FeCo2B (Pna21)

This crystal was derived from Fe3B (Pnma) by replacing 66.7% of the Fe by Co in an ordered pattern.

Structure relaxed by r2SCAN in the program VASP. Relaxed separately: PBEsol (VASP) and the machine-learned potential PET-OMat-S.

Computing times, on virtual CPUs of a shared Intel Xeon server
Method | k-points | One run
r2SCAN (VASP) | 6×5×7 | not given
r2SCAN (GPAW) | 6×5×7 | 11 min on 8 CPUs
PBEsol (VASP) | 6×5×7 | not given
SCAN+rVV10 (VASP) | 6×5×7 | not given
PET-OMat-S | n/a | under 1 s on 1 CPU
PBEsol+DMFT (w2dynamics) | 8×6×6 | not given
One run is the wall time to compute the 16-atom cell from scratch, at fixed geometry with those k-points, plus any analysis of its bands, orbitals and charges, which differs between methods. DMFT's k-points and times are for primitive cells, which can have fewer atoms, and one run covers its bands and all the iterations of its loop.

r2SCAN tends to overstate a metal's moments. The density of states is a broadened average over interpolated bands, and can be 20% or more from the value at the Fermi level itself. The spins were started parallel, and another order may lie lower.

The crystal is orthorhombic, Pna21 (No. 33), with a = 5.260 Å, b = 4.361 Å, c = 6.612 Å. Its sites are B 4a (0.118, 0.432, 0.253); Co 4a (0.024, 0.130, 0.751), 4a (0.323, 0.148, 0.442); Fe 4a (0.319, 0.145, 0.054).

At 0 K, PET-OMat-S finds no imaginary vibration in a supercell of 64 atoms.

Property | r2SCAN | PBEsol | PET-OMat-S
Formation energy (eV/atom) | −0.143 | −0.239 | −0.198
Spin moment per atom (μB) | 1.32 | 1.03 | n/a
Volume per atom (Å³) | 9.48 | 9.14 | 9.52
Bulk modulus (GPa) | n/a | n/a | 214
Density of states within 0.4 eV of E_F (states/eV per atom) | 0.72 | 0.97 | n/a

It has no band gap in r2SCAN, and the states at the Fermi level are mainly Co d. Dynamical mean-field theory (PBEsol+DMFT in w2dynamics; U = 7.3 eV and J = 0.88 eV on Co d; U = 6.6 eV and J = 0.82 eV on Fe d) describes the paramagnet at 600 K. Such results depend on U and J. The paramagnet is a metal whose quasiparticles are damped, so its mass enhancement is rough. It has a mass enhancement of 2.3 and unscreened d moments of up to 1.4 μB.